TiWCo3Ni3 (Pmm2)

TiWCo3Ni3 was derived from TiWRu3Ni3 (Pmm2; itself made from TaCo3 by substitution) by replacing Ru by Co.

We optimised the atoms and lattice with plane-wave PBE in Quantum ESPRESSO, keeping the symmetry. We then ran LDA (VASP) on the result. For comparison we relaxed it with the machine-learned potential PET-OMat-S.

Computing times, on virtual CPUs of a shared server
Method | k-points | One run
PBE (Quantum ESPRESSO) | 10×11×5 | 11 min on 16 CPUs
LDA (VASP) | 10×11×5 | not given
PET-OMat-S | n/a | under 1 s on 1 CPU
One run is the wall time to compute the 8-atom cell from scratch, at fixed geometry with those k-points, plus any analysis of its bands, orbitals and charges, which differs between methods.

The density of states is a broadened average over interpolated bands, and can be 20% or more from the value at the Fermi level itself. The spins were started parallel, and another order may lie lower.

Property | Method and value
Formation energy (eV/atom) | PBE gives −0.202, PET-OMat-S gives −0.215
Spin moment per atom (μB) | PBE gives 0.07, LDA gives 0.00
Volume per atom (Å³) | PBE gives 11.68, PET-OMat-S gives 11.66
Bulk modulus (GPa) | PET-OMat-S gives 218
Density of states at E_F (states/eV per atom) | PBE gives 0.60, LDA gives 0.66

It has no band gap in PBE, and the states at the Fermi level are mainly Co d and Ni d.

At 0 K, PET-OMat-S finds no imaginary vibration in a supercell of 32 atoms.

The crystal is orthorhombic, Pmm2 (No. 25), with a = 3.533 Å, b = 3.607 Å, c = 7.333 Å. Its sites are Ti 1a (0, 0, 0.503); Ni 1b (0, 1/2, 0.751), 1b (0, 1/2, 0.247), 1c (1/2, 0, 0.249); Co 1d (1/2, 1/2, 0.999), 1c (1/2, 0, 0.755), 1d (1/2, 1/2, 0.500); W 1a (0, 0, 0.996).